Crystal record: Na2YBiTe3Se (Pm)

Na2YBiTe3Se was built from Na2AcBiSe4 (P2/m) by replacing Ac by Y, then replacing 75% of the Se by Te in an ordered pattern.

How was it computed?
Our DFT code relaxed the cell in HSE06, with our DFT code's soft PAW datasets, plane waves to 420 eV, Gaussian smearing of 0.02 eV, and energies, forces and stresses corrected to twice the k-points along each axis by r2SCAN's change. A copy was also relaxed with r2SCAN (our DFT code) and the machine-learned potential PET-MAD-S 1.6.

Computing times, on virtual CPUs of a shared AMD EPYC server
Method | k-points | One run
HSE06 (our DFT code) | 2×4×2 | 90 s on 1 CPU
r2SCAN (our DFT code) | 4×7×4 | 2 min on 1 CPU
r2SCAN+D3(BJ)-ATM (our DFT code) | 4×7×4 | 61 s on 1 CPU
mTASK (VASP) | 4×7×4 | not given
DD-PBE0 (VASP) | 2×4×2 | not given
PET-MAD-S 1.6 | n/a | under 1 s on 1 CPU
One run is the wall time to compute the 8-atom cell from scratch, at fixed geometry with those k-points, plus any analysis of its bands, orbitals and charges, which differs between methods. One run of DD-PBE0 (VASP) leaves out the run for its permittivity. Semilocal runs correct the energies, forces and stresses of HSE06 (our DFT code) for a coarse k-mesh, and a single run's time leaves them out.

Spin-orbit coupling is left out of the properties listed below, though the crystal holds Bi and Te. The HSE06 k-mesh is coarse, which can put its gap about 0.05 eV off.

Where are the atoms?
The crystal is monoclinic (Pm). Its primitive cell in POSCAR format:
Na2YBiTe3Se
1.0
7.856 0 0.1055
0 4.3511 0
-2.549 0 7.1896
Na Te Se Bi Y
2 3 1 1 1
Direct
0.9849 0 0.9807
0.988 0.5 0.5176
0.2649 0 0.748
0.748 0 0.2483
0.2738 0.5 0.2586
0.7204 0.5 0.7298
0.4986 0.5 0.0044
0.5214 0 0.5127

What does the calculation predict?
Band gap (eV): HSE06 gives 2.14, r2SCAN gives 1.94
Formation energy (eV/atom): HSE06 gives −1.148, r2SCAN gives −1.189, PET-MAD-S 1.6 gives −1.195
Volume per atom (Å³): HSE06 gives 30.87, r2SCAN gives 30.95, PET-MAD-S 1.6 gives 30.97
Bulk modulus (GPa): PET-MAD-S 1.6 gives 30
Shear modulus (GPa): PET-MAD-S 1.6 gives 19

In HSE06 the gap is indirect.

What is known of its stability?
At 0 K, HSE06 finds no imaginary vibration at the zone centre. Its HSE06 energy of mixing from Na2YBiSe4 and Na2YBiTe4 in the P2/m structure is +4 meV/atom.